Cubic BaAsO3 from first principles

BaAsO3 was derived from BaBiO3 (R-3) by replacing Bi by As.

Our DFT code relaxed the cell in HSE06, with our DFT code's soft PAW datasets, plane waves to 420 eV, Gaussian smearing of 0.1 eV. A copy was also relaxed with r2SCAN (our DFT code) and the machine-learned potential SevenNet-l3i5.

Computing times, on virtual CPUs of a shared AMD EPYC server
Method | k-points | One run
HSE06 (our DFT code) | 6×6×6 | 33 s on 4 CPUs
r2SCAN (our DFT code) | 6×6×6 | 37 s on 1 CPU
SCAN (VASP) | 6×6×6 | not given
HSE12s (VASP) | 3×3×3 | not given
G0W0@r2SCAN (VASP) | 4×4×4 | not given
QSGW (VASP) | 2×2×2 | not given
SevenNet-l3i5 | n/a | under 1 s on 1 CPU
One run is the wall time to compute the 10-atom cell from scratch, at fixed geometry with those k-points, plus any analysis of its bands, orbitals and charges, which differs between methods.

A machine-learned potential finds that this structure, once disturbed, distorts and gains at least 127 meV per atom.

The crystal is cubic (Fm-3m). Its primitive cell in fractional coordinates:
a, b, c = 5.676, 5.676, 5.676 Å; α, β, γ = 60°, 60°, 60°
O 0.7664 0.2336 0.2336
O 0.2336 0.7664 0.7664
O 0.2336 0.7664 0.2336
O 0.7664 0.2336 0.7664
O 0.2336 0.2336 0.7664
O 0.7664 0.7664 0.2336
Ba 0.25 0.25 0.25
Ba 0.75 0.75 0.75
As 0 0 0
As 0.5 0.5 0.5

At 0 K, HSE06 finds it unstable, with imaginary vibration at the zone centre (down to 243i cm⁻¹).

Band gap (eV): HSE06 gives 1.41, r2SCAN gives 0.73
Formation energy (eV/atom): HSE06 gives −1.846, r2SCAN gives −2.006, SevenNet-l3i5 gives −1.849
Volume per atom (Å³): HSE06 gives 12.93, r2SCAN gives 13.08, SevenNet-l3i5 gives 13.71
Bulk modulus (GPa): SevenNet-l3i5 gives 119

In HSE06 the gap is indirect. QSGW tends to overestimate gaps. The self-consistent QSGW in the program VASP gives a band gap of 2.02 eV. vdW-DF2 typically makes a semiconductor's gap 1.0 eV too narrow. VdW-DF2 in the program VASP disagrees on the band gap, giving 0.24 eV. LDA in the program VASP disagrees on the band gap, giving 0.37 eV.